Orthorhombic La2CdGe from first principles

La2CdGe was modelled from La2CdSi (Amm2; itself made from GdGa by substitution) by replacing Si by Ge.

Method
PBE: plane-wave DFT (Quantum ESPRESSO), gave the structure
PET-OMAD-S: machine-learned potential, relaxed for itself
r2SCAN: meta-GGA DFT (VASP), at the PBE geometry

Computing times, on virtual CPUs of a shared server
Method | k-points | One run
PBE (Quantum ESPRESSO) | 8×9×9 | 3.9 min on 8 CPUs
r2SCAN (VASP) | 8×9×9 | not given
PET-OMAD-S | n/a | under 1 s on 1 CPU
One run is the wall time to compute the 4-atom cell from scratch, at fixed geometry with those k-points, plus any analysis of its bands, orbitals and charges, which differs between methods.

The density of states is a broadened average over interpolated bands, and can be 20% or more from the value at the Fermi level itself. The Fermi velocity is from interpolated bands, which at times puts it 10 to 20% too low.

Structure
data_La2CdGe
_symmetry_space_group_name_H-M 'Amm2'
_symmetry_Int_Tables_number 38
_cell_length_a 4.418
_cell_length_b 4.544
_cell_length_c 11.739
_cell_angle_alpha 90
_cell_angle_beta 90
_cell_angle_gamma 90
loop_
_atom_site_label
_atom_site_fract_x
_atom_site_fract_y
_atom_site_fract_z
Ge1 0 0 0.08
Cd1 0.5 0 0.9284
La1 0 0 0.3528
La2 0.5 0 0.6387

Properties
Formation energy (eV/atom): PBE gives −0.544, PET-OMAD-S gives −0.593
Volume per atom (Å³): PBE gives 29.46, PET-OMAD-S gives 28.28
Bulk modulus (GPa): PET-OMAD-S gives 53
Density of states at E_F (states/eV per atom): PBE gives 1.13, r2SCAN gives 0.98
Mean Fermi velocity (10⁵ m/s): PBE gives 2.0, r2SCAN gives 2.0

It has no band gap in PBE, and the states at the Fermi level are mainly La d.

Stability
At 0 K, PET-OMAD-S finds a vibration that is very soft or unstable.